Relaxed structures: Sc3InAlN5

Films of Sc3InAlN5 with (010) faces were cut to different thicknesses. Each has the bulk's composition, and bare surfaces. Indices refer to the conventional cell of the ordered crystal (Imm2). The in-plane lattice was held at the bulk's, and all atoms relaxed.

Sc3InAlN5 (Imm2), relaxed in r2SCAN (VASP):
{"group": "Imm2", "cell": {"a": 3.14, "b": 4.501, "c": 15.755}, "sites": [["Al", "2a", 0, 0, 0.1988], ["In", "2a", 0, 0, 0.3982], ["N", "2b", 0, 0.5, 0.0049], ["N", "2b", 0, 0.5, 0.2008], ["N", "2b", 0, 0.5, 0.4007], ["N", "2b", 0, 0.5, 0.6067], ["N", "2b", 0, 0.5, 0.7855], ["Sc", "2a", 0, 0, 0.0037], ["Sc", "2a", 0, 0, 0.6038], ["Sc", "2a", 0, 0, 0.7969]]}

The (010) surface of Sc3InAlN5 (Imm2), 4.5 Å film, relaxed in r2SCAN (VASP):
20
Lattice="15.7551 0 0 0 3.1397 0 0 0 15.2386" pbc="T T F"
N 9.384 0 6.37
N 12.595 0 6.353
Sc 10.982 1.57 6.388
Sc 14.17 1.57 6.377
N 0.012 0 6.473
In 1.656 1.57 6.554
Sc 7.804 1.57 6.583
N 3.366 0 6.694
N 6.165 0 6.734
Al 4.764 1.57 6.904
Al 12.641 0 8.334
N 11.243 1.57 8.545
N 14.043 1.57 8.505
In 9.534 0 8.684
Sc 15.681 0 8.656
N 7.89 1.57 8.765
Sc 3.105 0 8.851
Sc 6.293 0 8.861
N 1.506 1.57 8.868
N 4.717 1.57 8.886

The (010) surface of Sc3InAlN5 (Imm2), 4.5 Å film, relaxed in PBEsol (Quantum ESPRESSO):
20
Lattice="15.6436 0 0 0 3.123 0 0 0 15.2386" pbc="T T F"
N 9.322 0 6.381
N 12.503 0 6.353
Sc 10.904 1.561 6.407
Sc 14.065 1.561 6.387
N 15.641 0 6.481
In 1.637 1.561 6.561
Sc 7.752 1.561 6.599
N 3.339 0 6.688
N 6.141 0 6.738
Al 4.735 1.561 6.899
Al 12.556 0 8.34
N 13.962 1.561 8.501
Sc 15.573 0 8.64
N 11.161 1.561 8.551
In 9.459 0 8.677
Sc 3.082 0 8.831
N 7.819 1.561 8.758
Sc 6.243 0 8.852
N 1.501 1.561 8.858
N 4.682 1.561 8.885

The (010) surface of Sc3InAlN5 (Imm2), 6.7 Å film, relaxed in r2SCAN (VASP):
30
Lattice="15.7551 0 0 0 3.1397 0 0 0 17.4771" pbc="T T F"
In 1.637 1.57 6.409
N 3.379 0 6.495
N 6.181 0 6.544
N 9.416 0 6.469
N 15.737 0 6.471
Sc 7.792 1.57 6.522
N 12.604 0 6.638
Sc 11.034 1.57 6.599
Sc 14.158 1.57 6.569
Al 4.745 1.57 6.693
Sc 0.036 0 8.739
Sc 3.128 0 8.739
Sc 6.234 0 8.739
In 9.429 0 8.739
Al 12.638 0 8.739
N 1.58 1.57 8.739
N 4.685 1.57 8.739
N 7.762 1.57 8.739
N 11.212 1.57 8.739
N 14.134 1.57 8.739
N 12.604 0 10.839
Al 4.745 1.57 10.784
N 6.181 0 10.933
Sc 11.034 1.57 10.878
Sc 14.158 1.57 10.908
N 3.379 0 10.982
N 9.416 0 11.008
N 15.737 0 11.007
Sc 7.792 1.57 10.956
In 1.637 1.57 11.069

The (010) surface of Sc3InAlN5 (Imm2), 6.7 Å film, relaxed in PBEsol (Quantum ESPRESSO):
30
Lattice="15.6436 0 0 0 3.123 0 0 0 17.4771" pbc="T T F"
In 1.619 1.561 6.427
N 3.351 0 6.502
N 9.354 0 6.482
N 15.614 0 6.489
Sc 7.74 1.561 6.548
N 6.155 0 6.556
N 12.515 0 6.641
Sc 10.954 1.561 6.619
Sc 14.057 1.561 6.586
Al 4.716 1.561 6.696
Sc 0.036 0 8.739
Sc 3.104 0 8.739
Sc 6.183 0 8.739
In 9.36 0 8.739
Al 12.555 0 8.739
N 1.57 1.561 8.739
N 4.646 1.561 8.739
N 7.69 1.561 8.739
N 11.134 1.561 8.739
N 14.049 1.561 8.739
N 12.515 0 10.836
Al 4.716 1.561 10.782
N 6.155 0 10.921
Sc 7.74 1.561 10.93
Sc 10.954 1.561 10.858
Sc 14.057 1.561 10.891
N 3.351 0 10.975
N 9.354 0 10.995
N 15.614 0 10.989
In 1.619 1.561 11.05

The (010) surface of Sc3InAlN5 (Imm2), 9.0 Å film, relaxed in r2SCAN (VASP):
40
Lattice="15.7551 0 0 0 3.1397 0 0 0 19.7157" pbc="T T F"
N 9.405 0 6.421
In 1.668 1.57 6.447
N 0.008 0 6.464
N 12.609 0 6.529
Sc 7.757 1.57 6.538
Sc 11.022 1.57 6.509
Sc 14.166 1.57 6.489
N 3.378 0 6.568
N 6.165 0 6.603
Al 4.753 1.57 6.768
Al 12.623 0 8.602
Sc 0.002 0 8.697
In 9.446 0 8.668
N 7.775 1.57 8.734
N 11.244 1.57 8.659
N 14.101 1.57 8.65
Sc 3.167 0 8.817
Sc 6.238 0 8.823
N 1.57 1.57 8.782
N 4.698 1.57 8.809
N 9.448 0 10.933
N 12.576 0 10.907
Sc 11.044 1.57 10.899
Sc 14.116 1.57 10.893
N 15.653 0 10.982
In 1.569 1.57 11.048
Sc 7.879 1.57 11.019
N 3.366 0 11.057
N 6.224 0 11.066
Al 4.746 1.57 11.114
Al 12.631 0 12.948
N 11.255 1.57 13.148
N 14.042 1.57 13.113
Sc 3.144 0 13.207
Sc 6.288 0 13.227
Sc 15.634 0 13.178
N 4.732 1.57 13.187
In 9.546 0 13.269
N 1.528 1.57 13.295
N 7.885 1.57 13.251

The (010) surface of Sc3InAlN5 (Imm2), 9.0 Å film, relaxed in PBEsol (Quantum ESPRESSO):
40
Lattice="15.6436 0 0 0 3.123 0 0 0 19.7157" pbc="T T F"
N 9.343 0 6.442
N 12.52 0 6.549
N 15.638 0 6.492
In 1.647 1.561 6.472
Sc 10.945 1.561 6.544
Sc 14.062 1.561 6.52
N 3.353 0 6.585
N 6.141 0 6.625
Sc 7.707 1.561 6.571
Al 4.724 1.561 6.783
Al 12.539 0 8.632
Sc 0 0 8.707
In 9.377 0 8.675
N 7.706 1.561 8.741
N 11.16 1.561 8.673
N 14.02 1.561 8.664
Sc 3.137 0 8.823
Sc 6.195 0 8.83
N 1.56 1.561 8.788
N 4.661 1.561 8.831
N 9.381 0 10.928
N 12.483 0 10.885
Sc 10.959 1.561 10.892
Sc 14.017 1.561 10.886
N 3.338 0 11.043
N 15.528 0 10.974
In 1.556 1.561 11.041
Sc 7.822 1.561 11.008
N 6.198 0 11.052
Al 4.717 1.561 11.084
Al 12.546 0 12.932
Sc 15.529 0 13.145
N 11.175 1.561 13.131
N 13.962 1.561 13.09
Sc 3.124 0 13.172
Sc 6.24 0 13.196
In 9.469 0 13.243
N 4.698 1.561 13.166
N 7.816 1.561 13.224
N 1.522 1.561 13.274
